Relaxed structures: Zr2Al3

Films of Zr2Al3 with (110) faces were cut to different thicknesses. Each has the bulk's composition, and bare surfaces. Indices refer to the conventional cell of the ordered crystal (P4/m). On the cubic axes of the simpler crystal in which Al and Zr aren't told apart, (110) is of the type {210}. The in-plane lattice was held at the bulk's, and all atoms relaxed.

Zr2Al3 (P4/m), relaxed in r2SCAN:
{"group": "P4/m", "cell": {"a": 6.657, "c": 4.19}, "sites": [["Al", "1a", 0, 0, 0], ["Al", "1d", 0.5, 0.5, 0.5], ["Al", "4k", 0.0993, 0.692, 0.5], ["Zr", "4j", 0.1952, 0.3744, 0]]}

Zr2Al3 (P4/m), relaxed in PBEsol:
{"group": "P4/m", "cell": {"a": 6.615, "c": 4.158}, "sites": [["Al", "1a", 0, 0, 0], ["Al", "1d", 0.5, 0.5, 0.5], ["Al", "4k", 0.0992, 0.6926, 0.5], ["Zr", "4j", 0.1955, 0.3754, 0]]}

The (110) surface of Zr2Al3 (P4/m), 4.7 Å film, relaxed in r2SCAN:
10
Lattice="4.1897 0 0 0 9.4139 0 0 0 17.0153" pbc="T T F"
Al 2.095 5.307 6.851
Zr 0 0.97 7.029
Zr 0 7.33 7.265
Al 2.095 2.757 7.786
Al 2.095 0 8.508
Al 0 4.707 8.508
Al 2.095 6.657 9.23
Zr 0 2.084 9.75
Zr 0 8.444 9.986
Al 2.095 4.107 10.164

The (110) surface of Zr2Al3 (P4/m), 4.7 Å film, relaxed in PBEsol:
10
Lattice="4.1584 0 0 0 9.3554 0 0 0 17.0153" pbc="T T F"
Al 2.079 5.292 6.822
Zr 0 0.938 7.058
Zr 0 7.294 7.299
Al 2.079 2.749 7.773
Al 2.079 0 8.508
Al 0 4.678 8.508
Al 2.079 6.606 9.243
Zr 0 2.062 9.717
Zr 0 8.417 9.957
Al 2.079 4.063 10.193

The (110) surface of Zr2Al3 (P4/m), 9.4 Å film, relaxed in r2SCAN:
20
Lattice="4.1897 0 0 0 9.4139 0 0 0 21.6947" pbc="T T F"
Zr 0 1.165 6.649
Al 2.095 5.695 6.839
Al 2.095 2.918 7.509
Zr 0 7.522 7.657
Al 0 4.646 8.226
Al 2.095 0.048 8.488
Zr 0 2.028 9.388
Al 2.095 6.71 9.46
Al 2.095 3.755 10.344
Zr 0 8.566 10.613
Zr 0 5.555 11.081
Al 2.095 0.952 11.351
Al 2.095 7.411 12.234
Zr 0 2.679 12.307
Al 2.095 4.659 13.206
Al 0 0.061 13.469
Zr 0 6.599 14.038
Al 2.095 1.789 14.185
Al 2.095 8.426 14.856
Zr 0 3.542 15.046

The (110) surface of Zr2Al3 (P4/m), 9.4 Å film, relaxed in PBEsol:
20
Lattice="4.1584 0 0 0 9.3554 0 0 0 21.6947" pbc="T T F"
Zr 0 1.113 6.7
Al 2.079 5.665 6.829
Al 2.079 2.887 7.516
Zr 0 7.482 7.679
Al 0 4.624 8.261
Al 2.079 0.042 8.512
Zr 0 2.007 9.4
Al 2.079 6.656 9.463
Al 2.079 3.735 10.341
Zr 0 8.506 10.601
Zr 0 5.527 11.093
Al 2.079 0.943 11.354
Al 2.079 7.378 12.231
Zr 0 2.671 12.295
Al 2.079 4.636 13.183
Al 0 0.054 13.434
Zr 0 6.551 14.016
Al 2.079 1.791 14.178
Al 2.079 8.368 14.866
Zr 0 3.565 14.995

The (110) surface of Zr2Al3 (P4/m), 14.0 Å film, relaxed in r2SCAN:
30
Lattice="4.1897 0 0 0 9.4139 0 0 0 26.3741" pbc="T T F"
Zr 0 1.176 6.692
Al 2.095 5.682 6.81
Al 2.095 2.938 7.549
Zr 0 7.508 7.595
Al 0 4.668 8.226
Al 2.095 0.071 8.456
Zr 0 2.076 9.428
Al 2.095 6.699 9.418
Al 2.095 3.766 10.398
Zr 0 8.587 10.503
Zr 0 5.567 11.087
Al 2.095 0.989 11.321
Al 2.095 7.496 12.179
Zr 0 2.713 12.39
Al 0 0 13.187
Al 2.095 4.707 13.187
Zr 0 6.701 13.984
Al 2.095 1.918 14.195
Al 2.095 8.425 15.053
Zr 0 3.847 15.287
Zr 0 0.827 15.871
Al 2.095 5.648 15.976
Zr 0 7.338 16.946
Al 2.095 2.715 16.956
Al 2.095 9.343 17.918
Al 0 4.746 18.148
Zr 0 1.905 18.779
Al 2.095 6.476 18.825
Al 2.095 3.732 19.564
Zr 0 8.238 19.682

The (110) surface of Zr2Al3 (P4/m), 14.0 Å film, relaxed in PBEsol:
30
Lattice="4.1584 0 0 0 9.3554 0 0 0 26.3741" pbc="T T F"
Zr 0 1.124 6.753
Al 2.079 5.652 6.819
Al 2.079 2.904 7.568
Zr 0 7.468 7.636
Al 0 4.645 8.278
Al 2.079 0.062 8.5
Al 2.079 6.646 9.44
Zr 0 2.055 9.451
Al 2.079 3.746 10.407
Zr 0 8.529 10.515
Zr 0 5.538 11.111
Al 2.079 0.982 11.331
Al 2.079 7.451 12.19
Zr 0 2.702 12.388
Al 0 0 13.187
Al 2.079 4.678 13.187
Zr 0 6.653 13.986
Al 2.079 1.904 14.184
Al 2.079 8.374 15.043
Zr 0 3.817 15.263
Zr 0 0.826 15.86
Al 2.079 5.609 15.967
Al 2.079 2.709 16.934
Zr 0 7.301 16.923
Al 2.079 9.293 17.874
Al 0 4.71 18.096
Zr 0 1.887 18.738
Al 2.079 6.451 18.806
Al 2.079 3.703 19.555
Zr 0 8.232 19.621

The (110) surface of Zr2Al3 (P4/m), 18.7 Å film, relaxed in r2SCAN:
40
Lattice="4.1897 0 0 0 9.4139 0 0 0 31.0535" pbc="T T F"
Zr 0 1.164 6.674
Al 2.095 5.674 6.789
Al 2.095 2.936 7.526
Zr 0 7.504 7.57
Al 0 4.674 8.217
Al 2.095 0.067 8.436
Zr 0 2.079 9.41
Al 2.095 6.702 9.404
Al 2.095 3.777 10.378
Zr 0 8.591 10.479
Zr 0 5.577 11.086
Al 2.095 0.989 11.305
Al 2.095 7.51 12.174
Zr 0 2.716 12.358
Al 0 0.008 13.162
Al 2.095 4.732 13.162
Zr 0 6.736 14.001
Al 2.095 1.924 14.162
Al 2.095 8.422 15.094
Zr 0 3.87 15.211
Zr 0 0.837 15.842
Al 2.095 5.699 15.959
Al 2.095 2.783 16.891
Zr 0 7.385 17.052
Al 0 4.699 17.892
Al 2.095 9.389 17.892
Zr 0 1.991 18.695
Al 2.095 6.611 18.879
Al 2.095 3.718 19.749
Zr 0 8.544 19.968
Zr 0 5.53 20.575
Al 2.095 0.93 20.676
Zr 0 2.628 21.644
Al 2.095 7.419 21.65
Al 2.095 4.64 22.618
Al 0 0.033 22.837
Al 2.095 1.771 23.527
Zr 0 6.617 23.484
Al 2.095 8.447 24.265
Zr 0 3.543 24.379

The (110) surface of Zr2Al3 (P4/m), 18.7 Å film, relaxed in PBEsol:
40
Lattice="4.1584 0 0 0 9.3554 0 0 0 31.0535" pbc="T T F"
Zr 0 1.108 6.747
Al 2.079 5.64 6.812
Al 2.079 2.897 7.559
Zr 0 7.458 7.625
Al 0 4.646 8.281
Al 2.079 0.054 8.493
Zr 0 2.053 9.446
Al 2.079 6.646 9.439
Al 2.079 3.752 10.401
Zr 0 8.53 10.505
Zr 0 5.544 11.122
Al 2.079 0.979 11.33
Al 2.079 7.464 12.2
Zr 0 2.702 12.372
Al 0 0.008 13.178
Al 2.079 4.7 13.177
Zr 0 6.687 14.014
Al 2.079 1.909 14.168
Al 2.079 8.372 15.095
Zr 0 3.842 15.207
Zr 0 0.836 15.847
Al 2.079 5.661 15.959
Al 2.079 2.769 16.886
Zr 0 7.346 17.039
Al 0 4.67 17.876
Al 2.079 9.334 17.876
Zr 0 1.976 18.682
Al 2.079 6.569 18.854
Al 2.079 3.699 19.724
Zr 0 8.489 19.931
Zr 0 5.503 20.548
Al 2.079 0.926 20.652
Zr 0 2.625 21.608
Al 2.079 7.387 21.615
Al 2.079 4.624 22.561
Al 0 0.032 22.773
Zr 0 6.575 23.428
Al 2.079 1.78 23.495
Al 2.079 8.393 24.241
Zr 0 3.57 24.306
